Computed properties of Ga5AlSb6 (Pm)

Ga5AlSb6 was built from Ga5AlP6 (Pm; itself made from GaP by substitution) by replacing P by Sb.

How was it computed?
PBEsol: plane-wave DFT (VASP), gave the structure
HSE06@PBE: hybrid DFT (GPAW), at the PBEsol geometry
PET-OMat-S: machine-learned potential, relaxed for itself
r2SCAN: meta-GGA DFT (GPAW), at the PBEsol geometry

Computing times, on virtual CPUs of a shared server
Method | k-points | One run
PBEsol (VASP) | 4×6×3 | not given
r2SCAN (GPAW) | 4×6×3 | 22 min on 8 CPUs
HSE06@PBE (GPAW) | 2×4×2 | 4.1 min on 8 CPUs
PET-OMat-S | n/a | under 1 s on 1 CPU
One run is the wall time to compute the 12-atom cell from scratch, at fixed geometry with those k-points, plus any analysis of its bands, orbitals and charges, which differs between methods.

What does the calculation predict?
Property | Method and value
Band gap (eV) | PBEsol gives 0.15, HSE06@PBE gives 0.84, r2SCAN gives 0.65
Formation energy (eV/atom) | PBEsol gives −0.116, PET-OMat-S gives −0.142
Volume per atom (Å³) | PBEsol gives 28.70, PET-OMat-S gives 30.05
Bulk modulus (GPa) | PET-OMat-S gives 47

The PBEsol gap is so narrow that the bands may be crossed or inverted.

What is known of its stability?
At 0 K, PET-OMat-S finds no imaginary vibration in a supercell of 24 atoms.

Where are the atoms?
The crystal is monoclinic (Pm). Its primitive cell in fractional coordinates:
a, b, c = 7.493, 4.336, 10.6 Å; α, β, γ = 90°, 90.09°, 90°
Al 0.9996 0 0
Sb 0.5 0.5 0.2499
Sb 0.0002 0 0.2516
Sb 0.1672 0.5 0.584
Sb 0.3347 0 0.9165
Sb 0.6664 0 0.5827
Sb 0.8319 0.5 0.9156
Ga 0.5 0.5 0.9998
Ga 0.6663 0 0.3332
Ga 0.8328 0.5 0.6656
Ga 0.1671 0.5 0.3344
Ga 0.3339 0 0.6667

Al has 4 Sb at 2.66 to 2.67 Å; Ga has 4 Sb at 2.64 to 2.65 Å.